Relaxed structures: OsTeSe

In OsTeSe, a fraction x of the Os atoms was replaced by Ru. Every composition used one cell of 12 atoms with 4 of these sites, and the atoms and the lattice relaxed.

RuOs3Te4Se4 (C2/m), relaxed in PBEsol (GPAW):
{"group": "C2/m", "cell": {"a": 10.167, "b": 7.857, "c": 7.775, "beta": 127.5}, "sites": [["Os", "2b", 0, 0.5, 0], ["Os", "4h", 0, 0.2504, 0.5], ["Ru", "2a", 0, 0, 0], ["Se", "8j", 0.0714, 0.2505, 0.8676], ["Te", "4i", 0.206, 0, 0.6374], ["Te", "4i", 0.207, 0.5, 0.6398]]}

RuOsTe2Se2 (C2), relaxed in PBEsol (GPAW):
{"group": "C2", "cell": {"a": 10.17, "b": 7.821, "c": 7.784, "beta": 127.54}, "sites": [["Os", "2a", 0, 0.5004, 0], ["Os", "2b", 0, 0.2504, 0.5], ["Ru", "2a", 0, 0.9995, 0], ["Ru", "2b", 0, 0.7497, 0.5], ["Se", "4c", 0.072, 0.2504, 0.8676], ["Se", "4c", 0.0727, 0.7495, 0.8688], ["Te", "4c", 0.2062, 0.9988, 0.6369], ["Te", "4c", 0.2071, 0.5013, 0.6394]]}

Ru3OsTe4Se4 (C2/m), relaxed in PBEsol (GPAW):
{"group": "C2/m", "cell": {"a": 10.167, "b": 7.813, "c": 7.783, "beta": 127.61}, "sites": [["Os", "2d", 0, 0.5, 0.5], ["Ru", "2c", 0, 0, 0.5], ["Ru", "4g", 0, 0.2495, 0], ["Se", "4i", 0.0729, 0.5, 0.8679], ["Se", "4i", 0.0736, 0, 0.8691], ["Te", "8j", 0.2072, 0.2488, 0.6385]]}
